Computed properties of Cd6ZnS7 (Cm)

The starting structure is that of CdS (F-43m), with 1/7 of the Cd replaced by Zn in one ordered arrangement.

How was it computed?
PBEsol: plane-wave DFT (VASP), gave the structure
GLLB-SC: DFT with a model potential (GPAW), at the PBEsol geometry
PET-OMAD-S: machine-learned potential, relaxed for itself

Computing times, on virtual CPUs of a shared server
Method | k-points | One run
PBEsol (VASP) | 6×6×3 | not given
GLLB-SC (GPAW) | 6×6×3 | 6.7 min on 4 CPUs
PET-OMAD-S | n/a | under 1 s on 1 CPU
One run is the wall time to compute the 14-atom cell from scratch, at fixed geometry with those k-points, plus any analysis of its bands, orbitals and charges, which differs between methods.

The formation energy's elemental references include the S8 molecule.

Where are the atoms?
The crystal is monoclinic (Cm). Its primitive cell in POSCAR format:
Cd6ZnS7
1.0
0 -4.0649 0
-8.8974 -2.0324 0
3.7511 0 -9.2584
S Zn Cd
7 1 6
Direct
0.0041 0.9919 0.2472
0.4185 0.1631 0.9729
0.8541 0.2919 0.6733
0.2859 0.4283 0.3759
0.7245 0.5509 0.1124
0.1408 0.7184 0.8271
0.5706 0.8588 0.5407
0.286 0.4281 0.1425
0.9951 0.0099 0.0016
0.4255 0.149 0.7153
0.8581 0.2839 0.4183
0.7136 0.5727 0.8671
0.1458 0.7085 0.5715
0.5776 0.8448 0.2843

What does the calculation predict?
Property | Method and value
Band gap (eV) | PBEsol gives 1.09, GLLB-SC gives 2.45
Formation energy (eV/atom) | PBEsol gives −0.640, PET-OMAD-S gives −0.654
Volume per atom (Å³) | PBEsol gives 23.92, PET-OMAD-S gives 23.86
Bulk modulus (GPa) | PET-OMAD-S gives 61
Harmonic-mean electron mass (m_e) | PBEsol gives 0.119, GLLB-SC gives 0.174

In PBEsol the gap is direct; the valence edge is mainly S p; the conduction edge is mainly Cd s and S s.

What is known of its stability?
At 0 K, PET-OMAD-S finds no imaginary vibration in a supercell of 56 atoms.